Tetragonal Ti3Ru5Al2 from first principles

This crystal was modelled from Ti3Co5Al2 (P4/mmm; itself made from TiCo by substitution) by replacing Co by Ru.

Method
Structure relaxed by r2SCAN in the program VASP. Relaxed separately: PBEsol (Quantum ESPRESSO) and the machine-learned potential SevenNet-0.

Computing times, on virtual CPUs of a shared Intel Xeon server
Method | k-points | One run
r2SCAN (VASP) | 10×10×2 | not given
r2SCAN (GPAW) | 10×10×2 | 2.7 min on 8 CPUs
PBEsol (Quantum ESPRESSO) | 10×10×2 | not given
MGGAC (VASP) | 10×10×2 | not given
SevenNet-0 | n/a | under 1 s on 1 CPU
One run is the wall time to compute the 10-atom cell from scratch, at fixed geometry with those k-points, plus any analysis of its bands, orbitals and charges, which differs between methods.

The density of states is a broadened average over interpolated bands, and can be 20% or more from the value at the Fermi level itself.

Structure
The crystal is tetragonal, P4/mmm (No. 123), with a = 3.044 Å, c = 15.110 Å. Its sites are Al 2g (0, 0, 0.3016); Ti 2g (0, 0, 0.1034), 1b (0, 0, 1/2); Ru 2h (1/2, 1/2, 0.2017), 1c (1/2, 1/2, 0), 2h (1/2, 1/2, 0.3987).

Properties
Method | Formation energy (eV/atom) | Volume per atom (Å³) | Bulk modulus (GPa) | Density of states at E_F (states/eV per atom)
r2SCAN | −0.846 | 14.01 | n/a | 0.42
PBEsol | −0.743 | 13.75 | n/a | 0.47
SevenNet-0 | −0.821 | 14.23 | 214 | n/a

It has no band gap in r2SCAN, and the states at the Fermi level are mainly Ru d. With 14×14×3 k-points in place of 10×10×2, r2SCAN gives a density of states at E_F of 0.47 states/eV per atom.

Stability
At 0 K, SevenNet-0 finds no imaginary vibration in a supercell of 40 atoms.